Relaxed structures: Li6NCl3

One point defect at a time was put into Li6NCl3: Li vacancy (next to 3 Li and 3 N); Cl-on-N antisite. The perfect cell has 40 atoms. Its lattice was held, and the atoms relaxed.

Li6NCl3 (P-3m1), relaxed in PBEsol (Quantum ESPRESSO):
{"group": "P-3m1", "cell": {"a": 3.601, "c": 12.38}, "sites": [["Cl", "1b", 0, 0, 0.5], ["Cl", "2d", "1/3", "2/3", 0.2645], ["Li", "2c", 0, 0, 0.1538], ["Li", "2d", "1/3", "2/3", 0.0191], ["Li", "2d", "1/3", "2/3", 0.6176], ["N", "1a", 0, 0, 0]]}

Li6NCl3 (P-3m1), relaxed in WC (SIESTA):
{"group": "P-3m1", "cell": {"a": 3.642, "c": 12.502}, "sites": [["Cl", "1b", 0, 0, 0.5], ["Cl", "2d", "1/3", "2/3", 0.7342], ["Li", "2c", 0, 0, 0.1546], ["Li", "2d", "1/3", "2/3", 0.383], ["Li", "2d", "1/3", "2/3", 0.9801], ["N", "1a", 0, 0, 0]]}

A neutral Li vacancy (next to 3 Li and 3 N) in Li6NCl3 (P-3m1), 40-atom cell, spin-polarized, relaxed in PBEsol (Quantum ESPRESSO):
{"group": "P3m1", "cell": {"a": 7.201, "c": 12.38}, "sites": [["Cl", "1a", 0, 0, 0.2623], ["Cl", "1b", "1/3", "2/3", 0.4996], ["Cl", "1c", "2/3", "1/3", 0.7303], ["Cl", "3d", "1/6", 0.3333, 0.736], ["Cl", "3d", 0.3322, 0.1661, 0.4997], ["Cl", "3d", 0.5001, 0.0003, 0.2655], ["Li", "1a", 0, 0, 0.6187], ["Li", "1b", "1/3", "2/3", 0.157], ["Li", "1b", "1/3", "2/3", 0.8489], ["Li", "1c", "2/3", "1/3", 0.3837], ["Li", "1c", "2/3", "1/3", 0.9914], ["Li", "3d", 0.0031, 0.5016, 0.6161], ["Li", "3d", 0.0152, 0.5076, 0.0066], ["Li", "3d", 0.1247, 0.2494, 0.9944], ["Li", "3d", 0.1652, 0.3303, 0.3818], ["Li", "3d", 0.3399, 0.17, 0.1531], ["Li", "3d", 0.3444, 0.1722, 0.8437], ["N", "1b", "1/3", "2/3", 0.0029], ["N", "3d", 0.3517, 0.1759, 0.9984]]}

A neutral Li vacancy (next to 3 Li and 3 N) in Li6NCl3 (P-3m1), 40-atom cell, spin-polarized, relaxed in WC (SIESTA):
{"group": "P3m1", "cell": {"a": 7.285, "c": 12.502}, "sites": [["Cl", "1a", 0, 0, 0.2638], ["Cl", "1b", "1/3", "2/3", 0.4992], ["Cl", "1c", "2/3", "1/3", 0.7282], ["Cl", "3d", 0.1668, 0.3335, 0.7345], ["Cl", "3d", 0.3321, 0.1661, 0.4997], ["Cl", "3d", 0.5001, 0.0003, 0.2671], ["Li", "1a", 0, 0, 0.618], ["Li", "1b", "1/3", "2/3", 0.1577], ["Li", "1b", "1/3", "2/3", 0.8479], ["Li", "1c", "2/3", "1/3", 0.3846], ["Li", "1c", "2/3", "1/3", 0.9924], ["Li", "3d", 0.0035, 0.5018, 0.6152], ["Li", "3d", 0.0161, 0.508, 0.0061], ["Li", "3d", 0.1244, 0.2488, 0.9946], ["Li", "3d", 0.1651, 0.3302, 0.3827], ["Li", "3d", 0.3407, 0.1704, 0.1542], ["Li", "3d", 0.3458, 0.1729, 0.8427], ["N", "1b", "1/3", "2/3", 0.0028], ["N", "3d", 0.3521, 0.1761, 0.9984]]}

A neutral Cl-on-N antisite in Li6NCl3 (P-3m1), 40-atom cell, spin-polarized, relaxed in PBEsol (Quantum ESPRESSO):
{"group": "P-3m1", "cell": {"a": 7.201, "c": 12.38}, "sites": [["Cl", "1a", 0, 0, 0], ["Cl", "1b", 0, 0, 0.5], ["Cl", "2d", "1/3", "2/3", 0.7362], ["Cl", "3f", 0, 0.5, 0.5], ["Cl", "6i", 0.1692, 0.3383, 0.27], ["Li", "2c", 0, 0, 0.1845], ["Li", "2d", "1/3", "2/3", 0.3866], ["Li", "2d", "1/3", "2/3", 0.9478], ["Li", "6i", 0.0007, 0.5004, 0.1572], ["Li", "6i", 0.168, 0.3361, 0.6152], ["Li", "6i", 0.1863, 0.3726, 0.0288], ["N", "3e", 0, 0.5, 0]]}

A neutral Cl-on-N antisite in Li6NCl3 (P-3m1), 40-atom cell, spin-polarized, relaxed in r2SCAN (VASP):
{"group": "P-3m1", "cell": {"a": 7.226, "c": 12.412}, "sites": [["Cl", "1a", 0, 0, 0], ["Cl", "1b", 0, 0, 0.5], ["Cl", "2d", "1/3", "2/3", 0.7345], ["Cl", "3f", 0, 0.5, 0.5], ["Cl", "6i", 0.1693, 0.3385, 0.2703], ["Li", "2c", 0, 0, 0.1839], ["Li", "2d", "1/3", "2/3", 0.3863], ["Li", "2d", "1/3", "2/3", 0.948], ["Li", "6i", 0.0012, 0.5006, 0.8426], ["Li", "6i", 0.1681, 0.3361, 0.6148], ["Li", "6i", 0.1859, 0.3719, 0.0276], ["N", "3e", 0, 0.5, 0]]}

A neutral Cl-on-N antisite in Li6NCl3 (P-3m1), 40-atom cell, spin-polarized, relaxed in WC (SIESTA):
{"group": "P-3m1", "cell": {"a": 7.285, "c": 12.502}, "sites": [["Cl", "1a", 0, 0, 0], ["Cl", "1b", 0, 0, 0.5], ["Cl", "2d", "1/3", "2/3", 0.7316], ["Cl", "3f", 0, 0.5, 0.5], ["Cl", "6i", 0.1696, 0.3392, 0.2734], ["Li", "2c", 0, 0, 0.1869], ["Li", "2d", "1/3", "2/3", 0.389], ["Li", "2d", "1/3", "2/3", 0.9478], ["Li", "6i", 0.0014, 0.5007, 0.1589], ["Li", "6i", 0.168, 0.336, 0.6136], ["Li", "6i", 0.1868, 0.3735, 0.0301], ["N", "3e", 0, 0.5, 0]]}
